Tetragonal Y8Si5C from first principles

This crystal was built from Sc4C3 (I-43d) by replacing 83.3% of the C by Si in an ordered pattern, then replacing Sc by Y.

How was it computed?
r2SCAN: meta-GGA DFT (our DFT code), gave the structure
HSE06: hybrid DFT (our DFT code), relaxed for itself
PBEsol: plane-wave DFT (our DFT code), relaxed for itself
PET-OMat-S: machine-learned potential, relaxed for itself

Computing times, on virtual CPUs of a shared AMD EPYC server
Method | k-points | One run
r2SCAN (our DFT code) | 6×6×6 | 2.1 min on 1 CPU
PBEsol (our DFT code) | 6×6×6 | 94 s on 1 CPU
MS-PBEl (VASP) | 6×6×6 | not given
r2SCAN+D3(BJ) (our DFT code) | 6×6×6 | 1.7 min on 2 CPUs
HSE06 (our DFT code) | 6×6×6 | 66 s on 12 CPUs
PET-OMat-S | n/a | under 1 s on 1 CPU
One run is the wall time to compute the 14-atom cell from scratch, at fixed geometry with those k-points, plus any analysis of its bands, orbitals and charges, which differs between methods.

The formation energy's elemental references include diamond-cubic C. HSE06 tends to make a metal's bands too wide and its moments too large, so a GGA is often nearer to measurement. The density of states is a broadened average over interpolated bands, and can be 20% or more from the value at the Fermi level itself.

What does the calculation predict?
Formation energy (eV/atom): r2SCAN gives −0.716, HSE06 gives −0.712, PBEsol gives −0.642, PET-OMat-S gives −0.616
Volume per atom (Å³): r2SCAN gives 23.31, HSE06 gives 23.20, PBEsol gives 22.36, PET-OMat-S gives 23.23
Density of states within 0.4 eV of E_F (states/eV per atom): r2SCAN gives 0.34, HSE06 gives 0.27, PBEsol gives 0.43
Highest phonon at Γ (cm⁻¹): r2SCAN gives 362, PBEsol gives 356, PET-OMat-S gives 352

It has no band gap in r2SCAN, and the states at the Fermi level are mainly Y d. It has none in HSE06 either.

What is known of its stability?
At 0 K, r2SCAN finds no imaginary vibration at the zone centre, though PBEsol finds it unstable, with imaginary vibration at the zone centre (down to 37i cm⁻¹).

Where are the atoms?
The crystal is tetragonal, I-4 (No. 82), with a = 8.583 Å, c = 8.861 Å. Its sites are Si 8g (0.249, 0.123, 0.128), 2c (0, 1/2, 1/4); C 2b (0, 0, 1/2); Y 8g (0.287, 0.057, 0.447), 8g (0.316, 0.429, 0.315).